Computed properties of Ca3MnO4 (Pm-3m)

This crystal was modelled from Mg3MnO4 (Pm-3m) by replacing Mg by Ca.

Method
VASP relaxed the cell in PBEsol, with PBE PAW potentials (O, Ca_sv, Mn_pv), a 520 eV cutoff, Gaussian smearing of 0.1 eV. A copy was also relaxed with the machine-learned potential MACE-MPA-0.

Computing times, on virtual CPUs of a shared server
Method | k-points | One run
PBEsol (VASP) | 6×6×6 | 3.2 min on 6 CPUs
MACE-MPA-0 | n/a | 1.2 s on 1 CPU
One run is the wall time to compute the 16-atom cell from scratch, at fixed geometry with those k-points, plus any analysis of its bands, orbitals and charges, which differs between methods.

The formation energy's elemental references include antiferromagnetic fcc Mn. Bulk Ca3MnO4 was computed with one antiparallel order, which can lower its symmetry. At its relaxed geometry under PBEsol, the parallel order ends about 80 meV per magnetic atom higher, and no other order was tried.

Structure
data_Ca3MnO4
_symmetry_space_group_name_H-M 'Pm-3m'
_symmetry_Int_Tables_number 221
_cell_length_a 4.68
_cell_length_b 4.68
_cell_length_c 4.68
_cell_angle_alpha 90
_cell_angle_beta 90
_cell_angle_gamma 90
loop_
_atom_site_label
_atom_site_fract_x
_atom_site_fract_y
_atom_site_fract_z
O1 0 0 0.5
O2 0.5 0.5 0.5
Ca1 0 0.5 0.5
Mn1 0 0 0

Ca has 6 O at 2.34 Å; Mn has 6 O at 2.34 Å.

Stability
At 0 K, MACE-MPA-0 finds no imaginary vibration at the zone centre.

Properties
Property | PBEsol | MACE-MPA-0
Band gap (eV) | 2.10 | n/a
Formation energy (eV/atom) | −2.587 | n/a
Volume per atom (Å³) | 12.81 | 13.50
Bulk modulus (GPa) | n/a | 112

In PBEsol the gap is indirect; the valence edge is mainly Mn d and O p; the conduction edge is mainly Mn d.